Computed properties of NaIn4I5 (R-3m)

NaIn4I5 was built from TlIn4I5 (R-3m) by replacing Tl by Na.

Our DFT code relaxed the cell in HSE06, with our DFT code's soft PAW datasets, plane waves to 420 eV, Gaussian smearing of 0.02 eV, and energies, forces and stresses corrected to twice the k-points along each axis by r2SCAN's change. A copy was also relaxed with r2SCAN (our DFT code) and the machine-learned potential PET-OMat-S.

Computing times, on virtual CPUs of a shared AMD EPYC server
Method | k-points | One run
HSE06 (our DFT code) | 3×3×3 | 60 s on 2 CPUs
r2SCAN (our DFT code) | 6×6×6 | 73 s on 1 CPU
LAK (VASP) | 6×6×6 | not given
PBEsol0 (our DFT code) | 3×3×3 | 54 s on 2 CPUs
PET-OMat-S | n/a | under 1 s on 1 CPU
One run is the wall time to compute the 10-atom cell from scratch, at fixed geometry with those k-points, plus any analysis of its bands, orbitals and charges, which differs between methods. Semilocal runs correct the energies, forces and stresses of HSE06 (our DFT code) and PBEsol0 (our DFT code) for a coarse k-mesh, and a single run's time leaves them out.

Spin-orbit coupling is left out of the properties listed below, though the crystal holds I. The formation energy's elemental references include the I2 molecule. The HSE06 k-mesh is coarse, which can put its gap about 0.05 eV off.

Property | Method and value
Band gap (eV) | HSE06 gives 1.97, r2SCAN gives 1.56
Formation energy (eV/atom) | HSE06 gives −0.748, r2SCAN gives −0.812, PET-OMat-S gives −0.738
Volume per atom (Å³) | HSE06 gives 41.71, r2SCAN gives 40.80, PET-OMat-S gives 41.98
Bulk modulus (GPa) | HSE06 gives 14, r2SCAN gives 16, PET-OMat-S gives 14
Harmonic-mean electron mass (m_e) | HSE06 gives 0.421, r2SCAN gives 0.423
Harmonic-mean hole mass (m_e) | HSE06 gives 0.35, r2SCAN gives 0.35

In HSE06 the gap is indirect. PBEsol in our DFT code disagrees on the band gap, giving 1.06 eV.

At 0 K, PBEsol in our DFT code finds no imaginary vibration at the zone centre.

The crystal is trigonal (R-3m). Its primitive cell in POSCAR format:
NaIn4I5
1.0
-4.875 0 0
2.4375 -4.2218 0
2.4375 1.4073 20.2675
In I Na
4 5 1
Direct
0.4019 0.2009 0.6028
0.5981 0.7991 0.3972
0.7943 0.3971 0.1914
0.2057 0.6029 0.8086
0 0.5 0.5
0.1963 0.0981 0.2944
0.8037 0.9019 0.7056
0.6088 0.3044 0.9133
0.3912 0.6956 0.0867
0 0 0